Relaxed structures: VPtS4

Sheets with different numbers of (100) layers were taken from layered VPtS4, stacked as in the bulk. Indices refer to the conventional cell of the ordered crystal (C2/m). Each sheet stands free in vacuum, and its atoms and in-plane lattice relaxed.

VPtS4 (C2/m), spin-polarized, relaxed in r2SCAN+D3(BJ):
{"group": "C2/m", "cell": {"a": 12.348, "b": 3.414, "c": 11.917, "beta": 119.61}, "sites": [["Pt", "4i", 0.2484, 0, 0.6287], ["S", "4i", 0.1147, 0.5, 0.9719], ["S", "4i", 0.1317, 0, 0.7383], ["S", "4i", 0.1317, 0.5, 0.4793], ["S", "4i", 0.1337, 0, 0.2239], ["V", "4i", 0.2496, 0, 0.1068]]}

VPtS4 (C2/m), spin-polarized, relaxed in rVV10:
{"group": "C2/m", "cell": {"a": 12.42, "b": 3.469, "c": 12.102, "beta": 119.88}, "sites": [["Pt", "4i", 0.2476, 0, 0.6288], ["S", "4i", 0.114, 0.5, 0.9718], ["S", "4i", 0.1292, 0, 0.7386], ["S", "4i", 0.1294, 0.5, 0.4779], ["S", "4i", 0.1331, 0, 0.2221], ["V", "4i", 0.2495, 0.5, 0.8932]]}

VPtS4 (C2/m), spin-polarized, relaxed in r2SCAN+rVV10:
{"group": "C2/m", "cell": {"a": 12.425, "b": 3.417, "c": 11.929, "beta": 119.45}, "sites": [["Pt", "4i", 0.2485, 0, 0.6286], ["S", "4i", 0.1154, 0.5, 0.9723], ["S", "4i", 0.1325, 0.5, 0.4797], ["S", "4i", 0.1325, 0, 0.7386], ["S", "4i", 0.1343, 0, 0.2244], ["V", "4i", 0.2495, 0, 0.1068]]}

A sheet of VPtS4 (C2/m), 1 layer, spin-polarized, relaxed in r2SCAN+D3(BJ):
12
Lattice="3.3949 0 0 0 11.8435 0 0 0 15.9293" pbc="T T F"
S 1.697 10.809 6.487
S 0 1.841 6.668
S 1.697 4.884 6.688
S 0 7.95 6.693
V 0 11.602 7.932
Pt 1.697 2.87 7.969
Pt 0 5.947 7.96
V 1.697 9.058 7.997
S 1.697 0.867 9.236
S 0 3.932 9.241
S 1.697 6.976 9.261
S 0 9.852 9.442

A sheet of VPtS4 (C2/m), 1 layer, spin-polarized, relaxed in rVV10:
12
Lattice="3.4427 0 0 0 12.0077 0 0 0 15.9293" pbc="T T F"
S 1.721 10.959 6.477
S 0 1.849 6.652
S 1.721 4.951 6.663
S 0 8.077 6.67
V 0 11.761 7.939
Pt 1.721 2.904 7.972
Pt 0 6.035 7.957
V 1.721 9.186 7.99
S 1.721 0.862 9.26
S 0 3.988 9.266
S 1.721 7.09 9.277
S 0 9.988 9.453

A sheet of VPtS4 (C2/m), 1 layer, spin-polarized, relaxed in r2SCAN+rVV10:
12
Lattice="3.3943 0 0 0 11.844 0 0 0 15.9293" pbc="T T F"
S 1.697 10.81 6.487
S 0 1.842 6.668
S 1.697 4.884 6.687
S 0 7.949 6.693
V 0 11.603 7.932
Pt 1.697 2.871 7.97
Pt 0 5.946 7.96
V 1.697 9.058 7.997
S 1.697 0.868 9.237
S 0 3.933 9.242
S 1.697 6.975 9.261
S 0 9.851 9.442

A sheet of VPtS4 (C2/m), 2 layers, spin-polarized, relaxed in r2SCAN+D3(BJ):
24
Lattice="3.4061 0 0 0 11.8656 0 0 0 21.3143" pbc="T T F"
S 1.703 10.85 6.451
S 0 1.868 6.688
S 1.703 4.89 6.71
S 0 7.952 6.669
V 1.703 9.089 7.945
V 0 11.624 7.919
Pt 1.703 2.879 7.998
Pt 0 5.96 7.971
S 1.703 0.851 9.218
S 1.703 7.006 9.225
S 0 3.941 9.258
S 0 9.865 9.385
S 0 7.802 11.929
S 0 1.86 12.056
S 1.703 4.95 12.096
S 1.703 10.66 12.089
Pt 1.703 2.921 13.316
Pt 0 11.707 13.343
V 0 6.042 13.395
V 1.703 8.578 13.37
S 1.703 0.911 14.605
S 0 3.933 14.626
S 0 9.714 14.645
S 1.703 6.817 14.863

A sheet of VPtS4 (C2/m), 2 layers, spin-polarized, relaxed in rVV10:
24
Lattice="3.4537 0 0 0 12.0412 0 0 0 21.3143" pbc="T T F"
S 1.727 10.997 6.425
S 0 8.071 6.634
S 0 1.866 6.668
S 1.727 4.945 6.685
V 1.727 9.215 7.924
V 0 11.781 7.914
Pt 1.727 2.903 8.002
Pt 0 6.041 7.965
S 1.727 0.832 9.238
S 1.727 7.121 9.236
S 0 3.988 9.287
S 0 10.001 9.384
S 0 7.926 11.93
S 0 1.899 12.027
S 1.727 5.055 12.076
S 1.727 10.807 12.078
Pt 1.727 2.984 13.312
Pt 0 11.887 13.349
V 0 6.147 13.4
V 1.727 8.713 13.391
S 1.727 0.941 14.629
S 0 4.021 14.646
S 0 9.857 14.68
S 1.727 6.931 14.89

A sheet of VPtS4 (C2/m), 2 layers, spin-polarized, relaxed in r2SCAN+rVV10:
24
Lattice="3.4073 0 0 0 11.8715 0 0 0 21.3143" pbc="T T F"
S 1.704 10.85 6.434
S 0 1.865 6.669
S 1.704 4.888 6.69
S 0 7.951 6.651
V 1.704 9.088 7.928
V 0 11.626 7.902
Pt 1.704 2.878 7.979
Pt 0 5.957 7.952
S 1.704 0.849 9.202
S 0 3.939 9.241
S 1.704 7.004 9.21
S 0 9.866 9.371
S 0 7.809 11.943
S 0 1.864 12.073
S 1.704 4.954 12.112
S 1.704 10.672 12.104
Pt 1.704 2.926 13.335
V 0 6.049 13.412
V 1.704 8.587 13.386
Pt 0 11.718 13.362
S 1.704 0.916 14.624
S 0 3.938 14.645
S 0 9.725 14.663
S 1.704 6.825 14.881
